Relaxed structures: CsScCdBr6

Films of CsScCdBr6 with (11-20) faces were cut to different thicknesses. Each has the bulk's composition, and bare surfaces. The in-plane lattice was held at the bulk's, and all atoms relaxed.

CsScCdBr6 (P312), relaxed in PBEsol:
{"group": "P312", "cell": {"a": 6.988, "c": 8.043}, "sites": [["Br", "6l", 0.3205, 0.0314, 0.3072], ["Cd", "1f", "2/3", "1/3", 0.5], ["Cs", "1c", "1/3", "2/3", 0], ["Sc", "1b", 0, 0, 0.5]]}

The (11-20) surface of CsScCdBr6 (P312), 3.5 Å film, relaxed in PBEsol:
9
Lattice="8.0429 0 0 0 12.1042 0 0 0 15.7284" pbc="T T F"
Br 4.533 12.061 6.021
Br 1.916 3.086 7.111
Br 2.082 8.996 7.375
Cd 4.021 1.964 7.864
Cs 0 5.896 7.864
Sc 4.021 10.427 7.864
Br 5.961 8.996 8.354
Br 6.127 3.086 8.618
Br 3.51 12.061 9.708

The (11-20) surface of CsScCdBr6 (P312), 7.0 Å film, relaxed in PBEsol:
18
Lattice="8.0429 0 0 0 12.1042 0 0 0 19.2226" pbc="T T F"
Br 1.526 9.174 6.211
Br 3.287 3.857 6.92
Br 4.828 11.68 7.965
Br 1.263 0.294 8.144
Cs 0.953 6.118 8.214
Sc 2.645 10.158 8.158
Cd 3.495 1.83 8.345
Br 4.403 8.147 8.255
Br 6.597 3.211 9.045
Br 1.445 9.263 10.178
Cd 4.548 7.882 10.877
Cs 7.09 0.066 11.008
Br 3.64 2.095 10.967
Sc 5.398 4.106 11.065
Br 6.78 6.347 11.079
Br 3.214 5.628 11.258
Br 4.756 9.909 12.302
Br 6.517 3.122 13.011

The (11-20) surface of CsScCdBr6 (P312), 10.5 Å film, relaxed in PBEsol:
27
Lattice="8.0429 0 0 0 12.1042 0 0 0 22.7168" pbc="T T F"
Br 2.501 3.517 6.031
Br 3.298 8.821 6.058
Cs 1.041 6.313 7.381
Br 1.489 12.026 7.504
Br 5.118 0.071 7.837
Cd 3.332 2.057 7.905
Sc 3.3 10.293 8.022
Br 5.196 3.801 9.025
Br 5.254 9.085 9.464
Br 1.652 9.13 9.603
Br 2.284 2.135 10.412
Br 2.319 5.808 10.704
Sc 4.021 3.872 11.358
Cd 4.021 7.778 11.358
Cs 0 11.693 11.358
Br 5.724 5.808 12.013
Br 5.759 2.135 12.305
Br 6.39 9.13 13.114
Br 2.789 9.085 13.253
Br 2.847 3.801 13.692
Sc 4.743 10.293 14.694
Cd 4.711 2.057 14.812
Br 2.925 0.071 14.88
Br 6.554 12.026 15.213
Cs 7.002 6.313 15.336
Br 5.542 3.517 16.685
Br 4.745 8.821 16.659

The (11-20) surface of CsScCdBr6 (P312), 14.0 Å film, relaxed in PBEsol:
36
Lattice="8.0429 0 0 0 12.1042 0 0 0 26.211" pbc="T T F"
Br 2.585 8.667 6.222
Br 2.484 3.85 6.59
Br 1.48 12.076 7.532
Br 5.025 12.097 7.72
Cs 0.233 6.275 7.907
Sc 3.197 10.197 8.036
Cd 3.353 2.063 8.114
Br 5.233 8.737 8.989
Br 5.638 3.483 9.256
Br 1.811 9.432 10.042
Br 2.658 5.764 10.412
Cs 7.453 0.038 10.477
Br 2.549 2.087 10.649
Cd 4.011 7.943 11.337
Sc 4.295 3.963 11.447
Br 5.815 6.019 12.103
Br 5.167 10.109 12.508
Br 5.759 2.188 12.724
Br 2.284 8.241 13.487
Br 2.876 4.057 13.703
Br 2.228 12.071 14.108
Sc 3.747 10.015 14.764
Cd 4.032 1.891 14.874
Br 5.494 8.139 15.562
Cs 0.59 6.09 15.734
Br 5.385 11.816 15.799
Br 6.232 3.38 16.169
Br 2.405 9.535 16.955
Br 2.81 2.685 17.222
Cd 4.689 8.115 18.097
Sc 4.846 4.145 18.175
Cs 7.809 0.223 18.304
Br 3.018 6.045 18.491
Br 6.563 6.024 18.679
Br 5.559 9.902 19.621
Br 5.458 2.615 19.989
